Relaxed structures: ZrTaCN

A uniaxial stress strained ZrTaCN along [001]. Positive strain is tensile. Indices refer to the conventional cell of the ordered crystal (P4/mmm). The atoms and the rest of the lattice relaxed, so that the only stress is the imposed one.

ZrTaCN (P4/mmm), relaxed in r2SCAN (VASP):
{"group": "P4/mmm", "cell": {"a": 3.188, "c": 4.575}, "sites": [["C", "1c", 0.5, 0.5, 0], ["N", "1b", 0, 0, 0.5], ["Ta", "1a", 0, 0, 0], ["Zr", "1d", 0.5, 0.5, 0.5]]}

ZrTaCN (P4/mmm), -0.8% uniaxial strain along [001], relaxed in r2SCAN (VASP):
{"group": "P4/mmm", "cell": {"a": 3.192, "c": 4.539}, "sites": [["C", "1c", 0.5, 0.5, 0], ["N", "1b", 0, 0, 0.5], ["Ta", "1a", 0, 0, 0], ["Zr", "1d", 0.5, 0.5, 0.5]]}

ZrTaCN (P4/mmm), -0.8% uniaxial strain along [001], relaxed in PBEsol (VASP):
{"group": "P4/mmm", "cell": {"a": 3.174, "c": 4.497}, "sites": [["C", "1c", 0.5, 0.5, 0], ["N", "1b", 0, 0, 0.5], ["Ta", "1a", 0, 0, 0], ["Zr", "1d", 0.5, 0.5, 0.5]]}

ZrTaCN (P4/mmm), +0.8% uniaxial strain along [001], relaxed in r2SCAN (VASP):
{"group": "P4/mmm", "cell": {"a": 3.184, "c": 4.612}, "sites": [["C", "1c", 0.5, 0.5, 0], ["N", "1b", 0, 0, 0.5], ["Ta", "1a", 0, 0, 0], ["Zr", "1d", 0.5, 0.5, 0.5]]}

ZrTaCN (P4/mmm), +0.8% uniaxial strain along [001], relaxed in PBEsol (VASP):
{"group": "P4/mmm", "cell": {"a": 3.167, "c": 4.57}, "sites": [["C", "1c", 0.5, 0.5, 0], ["N", "1b", 0, 0, 0.5], ["Ta", "1a", 0, 0, 0], ["Zr", "1d", 0.5, 0.5, 0.5]]}

ZrTaCN (P4/mmm), +1.6% uniaxial strain along [001], relaxed in r2SCAN (VASP):
{"group": "P4/mmm", "cell": {"a": 3.18, "c": 4.649}, "sites": [["C", "1c", 0.5, 0.5, 0], ["N", "1b", 0, 0, 0.5], ["Ta", "1a", 0, 0, 0], ["Zr", "1d", 0.5, 0.5, 0.5]]}

ZrTaCN (P4/mmm), +1.6% uniaxial strain along [001], relaxed in PBEsol (VASP):
{"group": "P4/mmm", "cell": {"a": 3.163, "c": 4.606}, "sites": [["C", "1c", 0.5, 0.5, 0], ["N", "1b", 0, 0, 0.5], ["Ta", "1a", 0, 0, 0], ["Zr", "1d", 0.5, 0.5, 0.5]]}

ZrTaCN (P4/mmm), +1.6% uniaxial strain along [001], other dimensions held, relaxed in r2SCAN (VASP):
{"group": "P4/mmm", "cell": {"a": 3.187, "c": 4.649}, "sites": [["C", "1c", 0.5, 0.5, 0], ["N", "1b", 0, 0, 0.5], ["Ta", "1a", 0, 0, 0], ["Zr", "1d", 0.5, 0.5, 0.5]]}

ZrTaCN (P4/mmm), +1.6% uniaxial strain along [001], other dimensions held, relaxed in PBEsol (VASP):
{"group": "P4/mmm", "cell": {"a": 3.17, "c": 4.606}, "sites": [["C", "1c", 0.5, 0.5, 0], ["N", "1b", 0, 0, 0.5], ["Ta", "1a", 0, 0, 0], ["Zr", "1d", 0.5, 0.5, 0.5]]}
